Relaxed structures: TiMoAl4

One point defect at a time was put into TiMoAl4: Al vacancy (next to 8 Al and 4 Mo); Al vacancy (next to 8 Al and 4 Ti); Mo vacancy. The perfect cell has 48 atoms. Its lattice was held, and the atoms relaxed.

TiMoAl4 (I-4m2), relaxed in r2SCAN:
{"group": "I-4m2", "cell": {"a": 3.899, "c": 24.124}, "sites": [["Al", "4e", 0, 0, 0.0875], ["Al", "4e", 0, 0, 0.2492], ["Al", "4f", 0, 0.5, 0.0005], ["Al", "4f", 0, 0.5, 0.1637], ["Mo", "4f", 0, 0.5, 0.6755], ["Ti", "4e", 0, 0, 0.4218]]}

TiMoAl4 (I-4m2), relaxed in PBEsol (doubtful: it relaxed to a cell whose proportions differ from the given one's by over 8%):
{"group": "I-4m2", "cell": {"a": 3.893, "c": 24.011}, "sites": [["Al", "4e", 0, 0, 0.2507], ["Al", "4e", 0, 0, 0.4122], ["Al", "4f", 0, 0.5, 0.5005], ["Al", "4f", 0, 0.5, 0.6636], ["Mo", "4f", 0, 0.5, 0.1754], ["Ti", "4e", 0, 0, 0.0783]]}

A neutral Al vacancy (next to 8 Al and 4 Mo) in TiMoAl4 (I-4m2), 48-atom cell, relaxed in r2SCAN:
47
Lattice="0 7.7974 0 -7.7974 0 0 -1.9493 1.9493 12.0618" pbc="T T T"
Al -1.953 0.001 0.004
Al -5.85 3.899 0.017
Al -1.948 3.898 0.01
Al -5.845 7.797 0.012
Ti -7.799 3.9 1.903
Ti -3.897 3.9 1.891
Ti -7.8 7.796 1.876
Ti -3.896 7.797 1.88
Al -5.839 1.951 2.115
Al -1.958 1.951 2.118
Al -5.841 5.848 2.112
Al -1.959 5.847 2.116
Al -5.905 3.885 3.965
Al -1.893 3.914 3.964
Al -5.846 7.811 3.952
Al -1.949 7.782 3.954
Mo -7.811 1.906 4.204
Mo -3.944 5.819 4.246
Mo -7.757 5.892 4.198
Mo -3.884 1.978 4.251
Al -5.912 2.01 6.02
Al -1.886 2.012 6.024
Al -5.912 5.783 6.043
Al -1.885 5.789 5.995
Al -3.897 7.796 6.018
Al -3.898 3.899 6.088
Al -7.798 7.797 6.095
Mo -3.888 1.898 7.817
Mo -3.888 5.899 7.817
Mo -7.808 2.025 7.887
Mo -7.808 5.772 7.885
Al -5.849 3.896 8.1
Al -1.951 3.903 8.094
Al -5.884 7.798 8.099
Al -1.911 7.795 8.095
Al -7.799 3.9 9.933
Al -3.897 3.898 9.918
Al -7.798 7.796 9.948
Al -3.897 7.797 9.93
Ti -5.85 1.954 10.165
Ti -1.946 1.954 10.164
Ti -5.849 5.843 10.167
Ti -1.948 5.844 10.167
Al -5.849 3.901 12.046
Al -1.947 3.9 12.046
Al -5.847 7.796 12.041
Al -1.95 7.797 12.041

A neutral Al vacancy (next to 8 Al and 4 Mo) in TiMoAl4 (I-4m2), 48-atom cell, relaxed in PBEsol (doubtful: it relaxed to a cell whose proportions differ from the given one's by over 8%):
47
Lattice="0 7.7852 0 -7.7852 0 0 -1.9463 1.9463 12.0054" pbc="T T T"
Al -1.951 0.003 0.007
Al -5.842 3.896 0.019
Al -1.943 3.89 0.01
Al -5.833 7.783 0.016
Ti -7.787 3.894 1.891
Ti -3.891 3.894 1.895
Ti -7.787 7.784 1.885
Ti -3.89 7.784 1.879
Al -5.826 1.951 2.118
Al -1.959 1.951 2.116
Al -5.827 5.835 2.115
Al -1.959 5.835 2.114
Al -5.801 7.792 3.937
Al -1.984 7.778 3.937
Al -5.926 3.884 3.96
Al -1.86 3.901 3.96
Mo -7.801 1.878 4.165
Mo -3.875 2.062 4.229
Mo -3.911 5.721 4.224
Mo -7.77 5.908 4.161
Al -3.892 7.785 5.932
Al -5.904 2.01 5.981
Al -1.88 2.014 6.004
Al -5.905 5.771 5.999
Al -1.881 5.774 5.982
Al -3.892 3.892 6.104
Al -7.786 7.785 6.066
Mo -3.908 1.858 7.786
Mo -3.885 5.927 7.784
Mo -7.773 2.029 7.855
Mo -7.791 5.755 7.851
Al -5.833 3.897 8.058
Al -1.952 3.89 8.058
Al -5.883 7.779 8.053
Al -1.903 7.789 8.052
Al -7.785 3.894 9.885
Al -3.892 3.893 9.86
Al -7.785 7.784 9.892
Al -3.893 7.785 9.876
Ti -5.843 1.951 10.11
Ti -1.942 1.951 10.111
Ti -5.842 5.834 10.116
Ti -1.943 5.835 10.11
Al -5.84 3.896 11.99
Al -1.944 3.891 11.989
Al -5.837 7.782 11.984
Al -1.949 7.787 11.984

A neutral Al vacancy (next to 8 Al and 4 Ti) in TiMoAl4 (I-4m2), 48-atom cell, relaxed in r2SCAN (doubtful: the cells may differ in a second way, such as a distortion that only some of them made, so their differences needn't come from the stated change):
47
Lattice="0 7.7974 0 -7.7974 0 0 -1.9493 1.9493 12.0618" pbc="T T T"
Al -5.795 0.067 0.02
Al -2.002 0.074 0.022
Al -5.797 3.835 0.01
Al -2.001 3.826 0.014
Ti -7.8 3.882 1.873
Ti -3.893 3.963 1.937
Ti -7.801 7.815 1.885
Ti -3.893 7.733 1.958
Al -5.821 1.953 2.097
Al -1.974 1.954 2.135
Al -5.874 5.844 2.084
Al -1.917 5.842 2.114
Al -5.865 7.788 3.947
Al -1.928 7.79 3.945
Al -5.866 3.907 3.966
Al -1.931 3.9 3.974
Mo -7.715 2.025 4.209
Mo -3.985 2.033 4.188
Mo -7.729 5.771 4.236
Mo -3.971 5.758 4.212
Al -1.954 1.949 5.937
Al -3.895 7.796 5.944
Al -1.951 5.848 5.956
Al -7.802 7.8 5.963
Al -5.845 1.964 6.076
Al -7.8 3.896 6.128
Al -3.898 3.898 6.124
Al -5.848 5.834 6.077
Mo -3.833 1.849 7.824
Mo -7.862 1.854 7.829
Mo -7.853 5.944 7.832
Mo -3.844 5.949 7.837
Al -5.848 3.893 8.131
Al -1.952 3.898 8.117
Al -5.849 7.804 8.089
Al -1.949 7.796 8.117
Al -7.781 3.899 9.944
Al -3.916 3.895 9.942
Al -7.801 7.799 9.972
Al -3.895 7.803 9.97
Ti -5.849 1.95 10.139
Ti -5.846 5.849 10.134
Ti -1.949 1.96 10.188
Ti -1.951 5.838 10.186
Al -1.949 3.898 12.045
Al -5.844 7.801 12.054
Al -1.954 7.8 12.054

A neutral Al vacancy (next to 8 Al and 4 Ti) in TiMoAl4 (I-4m2), 48-atom cell, relaxed in PBEsol (doubtful: it relaxed to a cell whose proportions differ from the given one's by over 8%):
47
Lattice="0 7.7852 0 -7.7852 0 0 -1.9463 1.9463 12.0054" pbc="T T T"
Al -5.776 0.077 0.021
Al -2.01 0.087 0.022
Al -5.778 3.821 0.008
Al -2.008 3.809 0.014
Ti -7.788 3.874 1.863
Ti -3.888 3.959 1.937
Ti -7.789 7.806 1.878
Ti -3.888 7.719 1.966
Al -5.807 1.95 2.086
Al -1.978 1.952 2.128
Al -5.869 5.834 2.078
Al -1.91 5.833 2.108
Al -5.857 3.898 3.945
Al -1.927 3.896 3.947
Al -5.861 7.777 3.928
Al -1.918 7.777 3.919
Mo -7.694 2.036 4.186
Mo -3.988 2.042 4.16
Mo -7.705 5.747 4.217
Mo -3.978 5.736 4.187
Al -1.951 1.941 5.893
Al -1.948 5.842 5.913
Al -7.787 7.787 5.928
Al -3.89 7.784 5.904
Al -5.835 1.956 6.07
Al -7.786 3.889 6.107
Al -3.894 3.892 6.101
Al -5.838 5.829 6.072
Mo -3.797 1.845 7.787
Mo -7.88 1.854 7.794
Mo -7.865 5.931 7.797
Mo -3.813 5.94 7.804
Al -5.838 3.883 8.099
Al -1.95 3.893 8.088
Al -5.84 7.795 8.055
Al -1.944 7.782 8.08
Al -7.765 3.893 9.898
Al -3.914 3.888 9.895
Al -7.791 7.786 9.921
Al -3.886 7.793 9.92
Ti -5.842 1.94 10.078
Ti -1.945 1.959 10.142
Ti -5.836 5.847 10.073
Ti -1.95 5.829 10.14
Al -1.945 3.892 11.988
Al -5.834 7.789 11.996
Al -1.952 7.788 11.997

A neutral Mo vacancy in TiMoAl4 (I-4m2), 48-atom cell, relaxed in r2SCAN (doubtful: the cells may differ in a second way, such as a distortion that only some of them made, so their differences needn't come from the stated change):
47
Lattice="0 7.7974 0 -7.7974 0 0 -1.9493 1.9493 12.0618" pbc="T T T"
Al -5.846 0.005 0.019
Al -5.845 3.892 0.024
Al -1.955 3.895 0.024
Al -7.798 5.847 0.022
Al -1.954 7.799 0.014
Ti -7.801 3.883 1.907
Ti -3.901 3.909 1.92
Ti -7.803 7.807 1.885
Ti -3.897 7.785 1.921
Al -5.843 1.939 2.125
Al -1.961 1.94 2.135
Al -5.849 5.851 2.109
Al -1.946 5.85 2.132
Al -5.823 3.92 3.974
Al -1.983 3.859 3.957
Al -5.908 7.745 3.994
Al -1.917 7.825 3.98
Mo -7.699 1.935 4.216
Mo -3.986 1.855 4.223
Mo -3.903 5.947 4.233
Al -1.935 1.948 5.943
Al -7.795 3.939 5.925
Al -1.905 5.849 5.926
Al -3.896 3.912 5.962
Al -5.866 5.85 6.033
Al -5.859 1.949 6.07
Al -7.796 7.79 6.057
Al -3.894 7.788 6.114
Mo -7.828 2.037 7.833
Mo -3.866 2.024 7.806
Mo -7.903 5.767 7.817
Mo -3.794 5.782 7.817
Al -5.851 3.947 8.108
Al -1.947 3.885 8.104
Al -5.861 7.76 8.108
Al -1.933 7.809 8.097
Al -7.798 7.795 9.933
Al -3.897 7.801 9.926
Al -7.801 3.905 9.964
Al -3.894 3.901 9.95
Ti -5.849 1.945 10.163
Ti -1.949 1.939 10.195
Ti -5.846 5.856 10.173
Ti -1.946 5.862 10.197
Al -1.951 3.897 12.049
Al -5.848 3.9 12.058
Al -5.848 7.797 12.056

A neutral Mo vacancy in TiMoAl4 (I-4m2), 48-atom cell, relaxed in PBEsol (doubtful: it relaxed to a cell whose proportions differ from the given one's by over 8%):
47
Lattice="0 7.7852 0 -7.7852 0 0 -1.9463 1.9463 12.0054" pbc="T T T"
Al -5.835 0.004 0.019
Al -5.835 3.884 0.023
Al -1.953 3.89 0.024
Al -7.786 5.837 0.025
Al -1.952 7.785 0.012
Ti -7.79 3.87 1.9
Ti -3.896 3.901 1.909
Ti -7.792 7.799 1.871
Ti -3.89 7.774 1.914
Al -5.833 1.933 2.118
Al -1.959 1.935 2.127
Al -5.84 5.841 2.105
Al -1.943 5.841 2.133
Al -1.998 3.845 3.93
Al -5.797 3.911 3.949
Al -5.912 7.725 3.973
Al -1.908 7.818 3.957
Mo -3.99 1.825 4.203
Mo -7.68 1.931 4.198
Mo -3.897 5.963 4.217
Al -1.935 1.948 5.911
Al -7.782 3.937 5.886
Al -3.89 3.906 5.916
Al -1.899 5.839 5.887
Al -5.853 5.842 6.019
Al -7.783 7.782 6.042
Al -5.848 1.948 6.053
Al -3.888 7.778 6.106
Mo -7.818 2.045 7.803
Mo -3.857 2.035 7.776
Mo -7.907 5.75 7.78
Mo -3.768 5.763 7.786
Al -1.944 3.873 8.067
Al -5.84 3.953 8.07
Al -5.85 7.741 8.075
Al -1.93 7.802 8.063
Al -7.789 3.901 9.913
Al -3.887 3.896 9.899
Al -7.786 7.781 9.879
Al -3.89 7.789 9.872
Ti -5.842 1.942 10.107
Ti -1.945 1.934 10.147
Ti -5.837 5.848 10.121
Ti -1.944 5.856 10.147
Al -5.838 3.893 11.998
Al -1.949 3.892 11.991
Al -5.839 7.785 11.998
